Relaxed structures: ScNbAl4

In ScNbAl4, every Sc atom was replaced by Y, Zr, La or Lu. Each began in the structure of ScNbAl4, and the atoms and the lattice relaxed within its symmetry.

ScNbAl4 (F-43m), relaxed in optB88-vdW (VASP):
{"group": "F-43m", "cell": {"a": 7.394}, "sites": [["Al", "16e", 0.1248, 0.1248, 0.6248], ["Nb", "4c", 0.25, 0.25, 0.25], ["Sc", "4a", 0, 0, 0]]}

ScNbAl4 (F-43m), relaxed in rSCAN (GPAW):
{"group": "F-43m", "cell": {"a": 7.372}, "sites": [["Al", "16e", 0.1247, 0.1247, 0.6247], ["Nb", "4c", 0.25, 0.25, 0.25], ["Sc", "4a", 0, 0, 0]]}

ScNbAl4 (F-43m), relaxed in r2SCAN-L (VASP):
{"group": "F-43m", "cell": {"a": 7.345}, "sites": [["Al", "16e", 0.1247, 0.1247, 0.6247], ["Nb", "4c", 0.25, 0.25, 0.25], ["Sc", "4a", 0, 0, 0]]}

ScNbAl4 (F-43m), relaxed in r2SCANh (VASP):
{"group": "F-43m", "cell": {"a": 7.358}, "sites": [["Al", "16e", 0.1246, 0.1246, 0.6246], ["Nb", "4c", 0.25, 0.25, 0.25], ["Sc", "4a", 0, 0, 0]]}

YNbAl4 (F-43m), relaxed in PBEsol (our DFT code):
{"group": "F-43m", "cell": {"a": 7.499}, "sites": [["Al", "16e", 0.1244, 0.1244, 0.6244], ["Nb", "4c", 0.25, 0.25, 0.25], ["Y", "4a", 0, 0, 0]]}

YNbAl4 (F-43m), relaxed in rSCAN (GPAW):
{"group": "F-43m", "cell": {"a": 7.533}, "sites": [["Al", "16e", 0.1244, 0.1244, 0.6244], ["Nb", "4c", 0.25, 0.25, 0.25], ["Y", "4a", 0, 0, 0]]}

YNbAl4 (F-43m), relaxed in r2SCAN-L (VASP):
{"group": "F-43m", "cell": {"a": 7.504}, "sites": [["Al", "16e", 0.1244, 0.1244, 0.6244], ["Nb", "4c", 0.25, 0.25, 0.25], ["Y", "4a", 0, 0, 0]]}

YNbAl4 (F-43m), relaxed in HSE06 (our DFT code):
{"group": "F-43m", "cell": {"a": 7.528}, "sites": [["Al", "16e", 0.1243, 0.1243, 0.6243], ["Nb", "4c", 0.25, 0.25, 0.25], ["Y", "4a", 0, 0, 0]]}

YNbAl4 (F-43m), relaxed in r2SCANh (VASP):
{"group": "F-43m", "cell": {"a": 7.518}, "sites": [["Al", "16e", 0.1243, 0.1243, 0.6243], ["Nb", "4c", 0.25, 0.25, 0.25], ["Y", "4a", 0, 0, 0]]}

ZrNbAl4 (F-43m), relaxed in rSCAN (GPAW):
{"group": "F-43m", "cell": {"a": 7.359}, "sites": [["Al", "16e", 0.1252, 0.1252, 0.6252], ["Nb", "4c", 0.25, 0.25, 0.25], ["Zr", "4a", 0, 0, 0]]}

LaNbAl4 (F-43m), relaxed in PBEsol (our DFT code):
{"group": "F-43m", "cell": {"a": 7.666}, "sites": [["Al", "16e", 0.1243, 0.1243, 0.6243], ["La", "4a", 0, 0, 0], ["Nb", "4c", 0.25, 0.25, 0.25]]}

LaNbAl4 (F-43m), relaxed in rSCAN (GPAW):
{"group": "F-43m", "cell": {"a": 7.718}, "sites": [["Al", "16e", 0.1241, 0.1241, 0.6241], ["La", "4a", 0, 0, 0], ["Nb", "4c", 0.25, 0.25, 0.25]]}

LaNbAl4 (F-43m), relaxed in r2SCAN-L (VASP):
{"group": "F-43m", "cell": {"a": 7.688}, "sites": [["Al", "16e", 0.124, 0.124, 0.624], ["La", "4a", 0, 0, 0], ["Nb", "4c", 0.25, 0.25, 0.25]]}

LaNbAl4 (F-43m), relaxed in HSE06 (our DFT code):
{"group": "F-43m", "cell": {"a": 7.709}, "sites": [["Al", "16e", 0.1239, 0.1239, 0.6239], ["La", "4a", 0, 0, 0], ["Nb", "4c", 0.25, 0.25, 0.25]]}

LaNbAl4 (F-43m), relaxed in r2SCANh (VASP):
{"group": "F-43m", "cell": {"a": 7.699}, "sites": [["Al", "16e", 0.1241, 0.1241, 0.6241], ["La", "4a", 0, 0, 0], ["Nb", "4c", 0.25, 0.25, 0.25]]}

LuNbAl4 (F-43m), relaxed in optB88-vdW (VASP):
{"group": "F-43m", "cell": {"a": 7.481}, "sites": [["Al", "16e", 0.1247, 0.1247, 0.6247], ["Lu", "4a", 0, 0, 0], ["Nb", "4c", 0.25, 0.25, 0.25]]}

LuNbAl4 (F-43m), relaxed in rSCAN (GPAW):
{"group": "F-43m", "cell": {"a": 7.454}, "sites": [["Al", "16e", 0.1247, 0.1247, 0.6247], ["Lu", "4a", 0, 0, 0], ["Nb", "4c", 0.25, 0.25, 0.25]]}

LuNbAl4 (F-43m), relaxed in r2SCAN-L (VASP):
{"group": "F-43m", "cell": {"a": 7.431}, "sites": [["Al", "16e", 0.1247, 0.1247, 0.6247], ["Lu", "4a", 0, 0, 0], ["Nb", "4c", 0.25, 0.25, 0.25]]}

LuNbAl4 (F-43m), relaxed in HSE06 (our DFT code):
{"group": "F-43m", "cell": {"a": 7.465}, "sites": [["Al", "16e", 0.1246, 0.1246, 0.6246], ["Lu", "4a", 0, 0, 0], ["Nb", "4c", 0.25, 0.25, 0.25]]}

LuNbAl4 (F-43m), relaxed in r2SCANh (VASP):
{"group": "F-43m", "cell": {"a": 7.445}, "sites": [["Al", "16e", 0.1246, 0.1246, 0.6246], ["Lu", "4a", 0, 0, 0], ["Nb", "4c", 0.25, 0.25, 0.25]]}

LaNbAl4 (F-43m), held on the lattice of ScNbAl4, relaxed in r2SCAN (our DFT code):
{"group": "F-43m", "cell": {"a": 7.375}, "sites": [["Al", "16e", 0.1244, 0.1244, 0.6244], ["La", "4a", 0, 0, 0], ["Nb", "4c", 0.25, 0.25, 0.25]]}

LaNbAl4 (F-43m), held on the lattice of ScNbAl4, relaxed in PBEsol (our DFT code):
{"group": "F-43m", "cell": {"a": 7.347}, "sites": [["Al", "16e", 0.1245, 0.1245, 0.6245], ["La", "4a", 0, 0, 0], ["Nb", "4c", 0.25, 0.25, 0.25]]}

LaNbAl4 (F-43m), held on the lattice of ScNbAl4, relaxed in rSCAN (GPAW):
{"group": "F-43m", "cell": {"a": 7.372}, "sites": [["Al", "16e", 0.1244, 0.1244, 0.6244], ["La", "4a", 0, 0, 0], ["Nb", "4c", 0.25, 0.25, 0.25]]}

LaNbAl4 (F-43m), held on the lattice of ScNbAl4, relaxed in r2SCAN-L (VASP):
{"group": "F-43m", "cell": {"a": 7.345}, "sites": [["Al", "16e", 0.1243, 0.1243, 0.6243], ["La", "4a", 0, 0, 0], ["Nb", "4c", 0.25, 0.25, 0.25]]}

LaNbAl4 (F-43m), held on the lattice of ScNbAl4, relaxed in HSE06 (our DFT code):
{"group": "F-43m", "cell": {"a": 7.369}, "sites": [["Al", "16e", 0.1242, 0.1242, 0.6242], ["La", "4a", 0, 0, 0], ["Nb", "4c", 0.25, 0.25, 0.25]]}

LaNbAl4 (F-43m), held on the lattice of ScNbAl4, relaxed in r2SCANh (VASP):
{"group": "F-43m", "cell": {"a": 7.358}, "sites": [["Al", "16e", 0.1243, 0.1243, 0.6243], ["La", "4a", 0, 0, 0], ["Nb", "4c", 0.25, 0.25, 0.25]]}
